Computed properties of LuGaCl6 (C2)

LuGaCl6 was built from InAlCl6 (C2) by replacing Al by Ga, then replacing In by Lu.

The geometry is from HSE06+D3 (VASP, 500 eV cutoff) under symmetry constraints. Values from r2SCAN+D3(BJ) (VASP) and the machine-learned potential PET-MAD-S 1.6+D3(BJ) follow a separate relaxation.

Computing times, on virtual CPUs of a shared AMD EPYC server
Method | k-points | One run
HSE06+D3 (VASP) | 2×2×2 | 8.6 min on 2 CPUs
r2SCAN+D3(BJ) (VASP) | 5×5×4 | 4.4 min on 1 CPU
r2SCAN (VASP) | 5×5×4 | 6.9 min on 1 CPU
TM (VASP) | 5×5×4 | 46 min on 1 CPU
DD-r2SCANH (VASP) | 3×3×3 | 5 min on 12 CPUs
HSE06+BSE (VASP) | 5×5×4 | 20 min on 16 CPUs
PET-MAD-S 1.6+D3(BJ) | n/a | under 1 s on 1 CPU
One run is the wall time to compute the 8-atom cell from scratch, at fixed geometry with those k-points, plus any analysis of its bands, orbitals and charges, which differs between methods. One run of DD-r2SCANH (VASP) leaves out the run for its permittivity. Semilocal runs correct the energies, forces and stresses of HSE06+D3 (VASP) for a coarse k-mesh, and a single run's time leaves them out. The time of a method with +BSE in its name includes its semilocal bands and screening, but not the run whose gap it borrows.

Optical values are for the mean permittivity over polarisations, from direct transitions, broadened by 0.1 eV or more, and lack excitons, local fields and phonons. They have a k-mesh of their own (8×8×6), which can leave them a few per cent off. For HSE06+D3 they come from its own bands, often on a coarser mesh. The onset of absorption is not the band gap. In tests on known crystals, it was typically 23% too low in PBEsol and 8% too low in r2SCAN, but 9% too high with the hybrid HSE06. HSE06+D3 (VASP): In tests on layered crystals, this functional mostly had a layer's own lattice within 1%, but put the layers 2 to 3% too far apart. The HSE06+D3 k-mesh is coarse, which can put its gap about 0.1 eV off.

data_LuGaCl6
_symmetry_space_group_name_H-M 'C2'
_symmetry_Int_Tables_number 5
_cell_length_a 6.409
_cell_length_b 11.105
_cell_length_c 6.426
_cell_angle_alpha 90
_cell_angle_beta 109.2
_cell_angle_gamma 90
loop_
_atom_site_label
_atom_site_fract_x
_atom_site_fract_y
_atom_site_fract_z
Ga1 0 0.6672 0
Cl1 0.2157 0.8205 0.2322
Cl2 0.2736 0.1613 0.2264
Cl3 0.2353 0.5192 0.2299
Lu1 0 0.9995 0

Band gap (eV): HSE06+D3 gives 5.07, r2SCAN+D3(BJ) gives 4.09
Formation energy (eV/atom): r2SCAN+D3(BJ) gives −1.949, PET-MAD-S 1.6+D3(BJ) gives −1.991
Volume per atom (Å³): HSE06+D3 gives 26.99, r2SCAN+D3(BJ) gives 25.55, PET-MAD-S 1.6+D3(BJ) gives 25.45
Onset of strong absorption (10 per μm), in eV: HSE06+D3 gives 5.40, r2SCAN+D3(BJ) gives 4.46

In HSE06+D3 the gap is indirect; the valence edge is mainly Cl p; the conduction edge is mainly Ga s and Cl p. The hybrid DD-r2SCANH in the program VASP disagrees on the band gap, giving 6.66 eV.

At 0 K, rev-vdW-DF2 in the program VASP finds no imaginary vibration at the zone centre.